Relaxed structures: LaTeF

In LaTeF, one Te atom in 8 was replaced by As or Sb. All runs used one cell of 24 atoms, in which the atoms and the lattice relaxed.

LaTeF (P4/nmm), relaxed in PBE (Quantum ESPRESSO):
{"group": "P4/nmm", "origin": 2, "cell": {"a": 4.31, "c": 7.709}, "sites": [["F", "2a", 0.25, 0.75, 0], ["La", "2c", 0.25, 0.25, 0.1984], ["Te", "2c", 0.25, 0.25, 0.6431]]}

As substituting for Te in LaTeF (P4/nmm), 1 in 8, spin-polarized, relaxed in PBE (Quantum ESPRESSO):
{"group": "I4mm", "cell": {"a": 8.542, "c": 15.494}, "sites": [["As", "2a", 0, 0, 0.3321], ["F", "8d", 0, 0.2509, 0.5023], ["F", "8d", 0, 0.2529, 0.9995], ["La", "2a", 0, 0, 0.0938], ["La", "2a", 0, 0, 0.6012], ["La", "4b", 0, 0.5, 0.0974], ["La", "8c", 0.2436, 0.2436, 0.3977], ["Te", "2a", 0, 0, 0.8211], ["Te", "4b", 0, 0.5, 0.3185], ["Te", "8c", 0.2464, 0.2464, 0.1805]]}

Sb substituting for Te in LaTeF (P4/nmm), 1 in 8, spin-polarized, relaxed in PBE (Quantum ESPRESSO):
{"group": "I4mm", "cell": {"a": 8.586, "c": 15.509}, "sites": [["F", "8d", 0, 0.2503, 0.5019], ["F", "8d", 0, 0.252, 0.0002], ["La", "2a", 0, 0, 0.0954], ["La", "2a", 0, 0, 0.5999], ["La", "4b", 0, 0.5, 0.0984], ["La", "8c", 0.2485, 0.2485, 0.3997], ["Sb", "2a", 0, 0, 0.3195], ["Te", "2a", 0, 0, 0.8212], ["Te", "4b", 0, 0.5, 0.3201], ["Te", "8c", 0.248, 0.248, 0.1799]]}
